Computed properties of In4Ga2Se5S (Cm)

The starting structure is that of InSe (R3m), with 1/6 of the Se replaced by S and 1/3 of the In replaced by Ga in one ordered arrangement.

Method
Structure relaxed by PBE+D3(BJ) in the program GPAW. Also run on that structure: the hybrid HSE06@PBE (GPAW). Relaxed separately: the machine-learned potential PET-MAD-S 1.6+D3(BJ).

Computing times, on virtual CPUs of a shared server
Method | k-points | One run
PBE+D3(BJ) (GPAW) | 6×3×6 | 3.5 min on 6 CPUs
HSE06@PBE (GPAW) | 4×2×4 | 12 min on 4 CPUs
PET-MAD-S 1.6+D3(BJ) | n/a | under 1 s on 1 CPU
One run is the wall time to compute the 12-atom cell from scratch, at fixed geometry with those k-points, plus any analysis of its bands, orbitals and charges, which differs between methods.

The formation energy's elemental references include the S8 molecule.

Structure
The crystal is monoclinic (Cm). Its primitive cell in POSCAR format:
In4Ga2Se5S
1.0
0 3.908 0
-2.2427 0 8.1301
10.1743 -1.954 0.0223
S Ga Se In
1 2 5 4
Direct
0.3858 0.5195 0.7716
0.2988 0.6572 0.5976
0.6679 0.003 0.3358
0.7904 0.1433 0.5808
0.7297 0.5217 0.4595
0.1319 0.1454 0.2638
0.0577 0.5098 0.1153
0.4594 0.1617 0.9188
0.9584 0.6591 0.9168
0.9994 0.9997 0.9988
0.331 0.9798 0.6619
0.6319 0.6806 0.2638

Stability
At 0 K, PET-MAD-S 1.6+D3(BJ) finds no imaginary vibration in a supercell of 24 atoms.

Properties
Property | Method and value
Band gap (eV) | PBE+D3(BJ) gives 0.50, HSE06@PBE gives 1.13
Formation energy (eV/atom) | PBE+D3(BJ) gives −0.527, PET-MAD-S 1.6+D3(BJ) gives −0.683
Volume per atom (Å³) | PBE+D3(BJ) gives 26.96, PET-MAD-S 1.6+D3(BJ) gives 27.03
Bulk modulus (GPa) | PET-MAD-S 1.6+D3(BJ) gives 31

In PBE+D3(BJ) the gap is direct; the valence edge is mainly Se p; the conduction edge is mainly In s, Ga s, Se s and Se p.